Relaxed structures: ZrFeH

In ZrFeH, every Zr atom was replaced by Cr, Sn or Hf. Each began in the structure of ZrFeH, and the atoms and the lattice relaxed within its symmetry.

ZrFeH (Pmma), spin-polarized, relaxed in rVV10:
{"group": "Pmma", "cell": {"a": 4.621, "b": 3.256, "c": 4.695}, "sites": [["Fe", "2f", 0.25, 0.5, 0.2806], ["H", "2b", 0, 0.5, 0], ["Zr", "2e", 0.25, 0, 0.743]]}

ZrFeH (Pmma), spin-polarized, relaxed in r2SCAN:
{"group": "Pmma", "cell": {"a": 4.638, "b": 3.239, "c": 4.679}, "sites": [["Fe", "2f", 0.25, 0.5, 0.2795], ["H", "2b", 0, 0.5, 0], ["Zr", "2e", 0.25, 0, 0.7437]]}

CrFeH (Pmma), relaxed in rVV10:
{"group": "Pmma", "cell": {"a": 4.15, "b": 2.612, "c": 4.441}, "sites": [["Cr", "2e", 0.25, 0, 0.806], ["Fe", "2f", 0.25, 0.5, 0.3354], ["H", "2b", 0, 0.5, 0]]}

SnFeH (Pmma), spin-polarized, unstable to distortion according to a learned potential, relaxed in rVV10:
{"group": "Pmma", "cell": {"a": 4.224, "b": 3.348, "c": 5.301}, "sites": [["Fe", "2f", 0.25, 0.5, 0.2515], ["H", "2b", 0, 0.5, 0], ["Sn", "2e", 0.25, 0, 0.7067]]}

SnFeH (Pmma), spin-polarized, unstable to distortion according to a learned potential, relaxed in r2SCAN (doubtful):
{"group": "Pmma", "cell": {"a": 4.293, "b": 3.284, "c": 5.461}, "sites": [["Fe", "2f", 0.25, 0.5, 0.2463], ["H", "2b", 0, 0.5, 0], ["Sn", "2e", 0.25, 0, 0.702]]}

HfFeH (Pmma), spin-polarized, relaxed in rVV10:
{"group": "Pmma", "cell": {"a": 4.57, "b": 3.222, "c": 4.667}, "sites": [["Fe", "2f", 0.25, 0.5, 0.2799], ["H", "2b", 0, 0.5, 0], ["Hf", "2e", 0.25, 0, 0.7407]]}

HfFeH (Pmma), spin-polarized, relaxed in r2SCAN:
{"group": "Pmma", "cell": {"a": 4.559, "b": 3.198, "c": 4.631}, "sites": [["Fe", "2f", 0.25, 0.5, 0.2789], ["H", "2b", 0, 0.5, 0], ["Hf", "2e", 0.25, 0, 0.741]]}
